Trigonal In3GaScN5 from first principles

This crystal was modelled from In3GaAlN5 (R3m; itself made from InN by substitution) by replacing Al by Sc.

We optimised the atoms and lattice with plane-wave PBE in VASP, keeping the symmetry. We then ran SCAN (VASP) on the result. For comparison we relaxed it with the machine-learned potential PET-OMat-S.

Computing times, on virtual CPUs of a shared server
Method | k-points | One run
PBE (VASP) | 8×8×8 | 4.1 min on 1 CPU
SCAN (VASP) | 8×8×8 | 6 min on 2 CPUs
PET-OMat-S | n/a | under 1 s on 1 CPU
One run is the wall time to compute the 10-atom cell from scratch, at fixed geometry with those k-points, plus any analysis of its bands, orbitals and charges, which differs between methods.

In PBE, the valence edge lies off the points of symmetry and was only roughly located, which at times puts the hole mass 10% or more off.

Trigonal, R3m (No. 160, hexagonal axes), with a = 3.485 Å, c = 42.670 Å
N 3a (0, 0, 0.0515), 3a (0, 0, 0.4548), 3a (0, 0, 0.8482), 3a (0, 0, 0.2458), 3a (0, 0, 0.6489)
Sc 3a (0, 0, 0.1967)
Ga 3a (0, 0, 0.8022)
In 3a (0, 0, 0.0005), 3a (0, 0, 0.4033), 3a (0, 0, 0.5979)

Sc has 4 N at 2.09 to 2.11 Å; In has 4 N at 2.16 to 2.20 Å; Ga has 4 N at 1.96 to 2.10 Å.

Property | Method and value
Band gap (eV) | PBE gives 0.32, SCAN gives 0.53
Formation energy (eV/atom) | PBE gives −0.305, PET-OMat-S gives −0.367
Volume per atom (Å³) | PBE gives 14.96, PET-OMat-S gives 14.96
Bulk modulus (GPa) | PET-OMat-S gives 128
Harmonic-mean electron mass (m_e) | PBE gives 0.086
Harmonic-mean hole mass (m_e) | PBE gives 0.48

In PBE the gap is nearly direct; the valence edge is mainly N p; the conduction edge is mainly N s, In s and N p. The tight-binding model GFN1-xTB has no result, as it failed a test of convergence.

At 0 K, PET-OMat-S finds no imaginary vibration in a supercell of 40 atoms.